Computed properties of Hg3SbAs2P3 (P31m)

Hg3SbAs2P3 was derived from HgAsP (P3m1) by replacing 33.3% of the As by Sb in an ordered pattern.

r2SCAN+D3(BJ): meta-GGA DFT (our DFT code), gave the structure
HSE06+D3(BJ): hybrid DFT (our DFT code), relaxed for itself

Computing times, on virtual CPUs of a shared AMD EPYC server
Method | k-points | One run
r2SCAN+D3(BJ) (our DFT code) | 7×7×5 | 78 s on 1 CPU
r2SCAN+D3(BJ) (VASP) | 7×7×5 | not given
HSE12s+SOC (our DFT code) | 4×4×3 | 2.8 min on 8 CPUs
HSE06+D3(BJ) (our DFT code) | 7×7×5 | 2.4 min on 8 CPUs
HSE06+D3(BJ) (VASP) | 6×6×6 | not given
One run is the wall time to compute the 9-atom cell from scratch, at fixed geometry with those k-points, plus any analysis of its bands, orbitals and charges, which differs between methods. HSE06+D3(BJ) (VASP) takes its exact exchange from every second k-point along each axis.

Spin-orbit coupling is left out of the properties listed below, though the crystal holds Hg and Sb. The formation energy's elemental references include orthorhombic P. HSE06+D3(BJ) (our DFT code): In tests on layered crystals, this functional made a layer's own lattice about 1% too small, and put the layers about 3% too close. HSE06+D3(BJ) tends to make a metal's bands too wide and its moments too large, so a GGA is often nearer to measurement.

The crystal is trigonal (P31m). Its primitive cell in POSCAR format:
Hg3SbAs2P3
1.0
0 6.0576 0
-5.246 -3.0288 0
0 0 7.47
P Sb As Hg
3 1 2 3
Direct
0.9853 0.6519 0.603
0.3333 0.3481 0.603
0.6814 0 0.603
0.3333 0 0.4074
0.6667 0.6667 0.4302
0 0.3333 0.4302
0.9892 0 0.9966
0.3333 0.6559 0.9966
0.6774 0.3441 0.9966

At 0 K, r2SCAN+D3(BJ) finds no imaginary vibration at the zone centre. In r2SCAN+D3(BJ) it is unstable against its elements.

Band gap (eV): r2SCAN+D3(BJ) gives 0.38, HSE06+D3(BJ) gives 0.00
Formation energy (eV/atom): r2SCAN+D3(BJ) gives 0.090, HSE06+D3(BJ) gives 0.128
Volume per atom (Å³): r2SCAN+D3(BJ) gives 26.38, HSE06+D3(BJ) gives 24.73

In r2SCAN+D3(BJ) the gap is indirect. VdW-DF2 in the program VASP disagrees on the volume per atom, giving 32.18 Å³. The hybrid HSE06+D3(BJ) in the program VASP disagrees on the band gap, giving 0.63 eV. Local-orbital LDA in the program SIESTA has no result, as its relaxation didn't settle in 14 steps. Local-orbital LDA in the program CP2K has no result, as it relaxes the crystal to another structure.